Relaxed structures: Zr4Nb2CN5

Biaxial strain was applied to Zr4Nb2CN5 in the (100) plane. Positive strain is tensile. Indices refer to the conventional cell of the ordered crystal (Pm). The atoms and the rest of the lattice relaxed, so that the only stress is the imposed one.

Zr4Nb2CN5 (Pm), -2% biaxial strain in the (100) plane, relaxed in PBEsol (Quantum ESPRESSO):
{"group": "Pm", "cell": {"a": 5.631, "b": 3.126, "c": 7.634, "beta": 90.28}, "sites": [["C", "1a", 0.6704, 0, 0.3282], ["N", "1a", 0.0003, 0, 0.0013], ["N", "1a", 0.3335, 0, 0.6722], ["N", "1b", 0.1642, 0.5, 0.3303], ["N", "1b", 0.4978, 0.5, 0.9958], ["N", "1b", 0.8348, 0.5, 0.6718], ["Nb", "1a", 0.6724, 0, 0.8407], ["Nb", "1b", 0.8212, 0.5, 0.1597], ["Zr", "1a", 0.3381, 0, 0.1663], ["Zr", "1a", 0.9964, 0, 0.4958], ["Zr", "1b", 0.1616, 0.5, 0.8341], ["Zr", "1b", 0.5093, 0.5, 0.5038]]}

Zr4Nb2CN5 (Pm), -1% biaxial strain in the (100) plane, relaxed in PBEsol (Quantum ESPRESSO):
{"group": "Pm", "cell": {"a": 5.582, "b": 3.158, "c": 7.712, "beta": 90.01}, "sites": [["C", "1a", 0.6705, 0, 0.3281], ["N", "1a", 0.3339, 0, 0.6722], ["N", "1a", 0.9997, 0, 0.0006], ["N", "1b", 0.164, 0.5, 0.3303], ["N", "1b", 0.4988, 0.5, 0.9964], ["N", "1b", 0.8342, 0.5, 0.6717], ["Nb", "1a", 0.6715, 0, 0.8402], ["Nb", "1b", 0.8223, 0.5, 0.161], ["Zr", "1a", 0.3372, 0, 0.1657], ["Zr", "1a", 0.9971, 0, 0.4965], ["Zr", "1b", 0.1624, 0.5, 0.8345], ["Zr", "1b", 0.5084, 0.5, 0.5026]]}

Zr4Nb2CN5 (Pm), +1% biaxial strain in the (100) plane, relaxed in PBEsol (Quantum ESPRESSO):
{"group": "Pm", "cell": {"a": 5.493, "b": 3.222, "c": 7.868, "beta": 90.53}, "sites": [["C", "1a", 0.6708, 0, 0.6721], ["N", "1a", 0.3342, 0, 0.3277], ["N", "1a", 0.9987, 0, 0.0004], ["N", "1b", 0.1637, 0.5, 0.6695], ["N", "1b", 0.5004, 0.5, 0.0028], ["N", "1b", 0.8332, 0.5, 0.3286], ["Nb", "1a", 0.6704, 0, 0.1608], ["Nb", "1b", 0.8238, 0.5, 0.8362], ["Zr", "1a", 0.3356, 0, 0.8352], ["Zr", "1a", 0.9983, 0, 0.5022], ["Zr", "1b", 0.1636, 0.5, 0.1651], ["Zr", "1b", 0.5071, 0.5, 0.4995]]}

Zr4Nb2CN5 (Pm), +2% biaxial strain in the (100) plane, relaxed in PBEsol (Quantum ESPRESSO):
{"group": "Pm", "cell": {"a": 5.451, "b": 3.254, "c": 7.946, "beta": 90.77}, "sites": [["C", "1a", 0.671, 0, 0.6722], ["N", "1a", 0.3343, 0, 0.3277], ["N", "1a", 0.9982, 0, 0.001], ["N", "1b", 0.1636, 0.5, 0.6695], ["N", "1b", 0.5013, 0.5, 0.0024], ["N", "1b", 0.8327, 0.5, 0.3287], ["Nb", "1a", 0.6697, 0, 0.1612], ["Nb", "1b", 0.8244, 0.5, 0.8346], ["Zr", "1a", 0.3348, 0, 0.8357], ["Zr", "1a", 0.9991, 0, 0.5016], ["Zr", "1b", 0.1643, 0.5, 0.1649], ["Zr", "1b", 0.5065, 0.5, 0.5005]]}

Zr4Nb2CN5 (Pm), +2% biaxial strain in the (100) plane, other dimensions held, relaxed in PBEsol (Quantum ESPRESSO):
{"group": "Pm", "cell": {"a": 5.536, "b": 3.254, "c": 7.946, "beta": 90.27}, "sites": [["C", "1a", 0.6708, 0, 0.6722], ["N", "1a", 0.334, 0, 0.3276], ["N", "1a", 0.9989, 0, 0.0009], ["N", "1b", 0.1638, 0.5, 0.6695], ["N", "1b", 0.5001, 0.5, 0.0025], ["N", "1b", 0.8335, 0.5, 0.3285], ["Nb", "1a", 0.6703, 0, 0.16], ["Nb", "1b", 0.8226, 0.5, 0.8359], ["Zr", "1a", 0.3356, 0, 0.8353], ["Zr", "1a", 0.9987, 0, 0.5027], ["Zr", "1b", 0.1637, 0.5, 0.1653], ["Zr", "1b", 0.5079, 0.5, 0.4996]]}
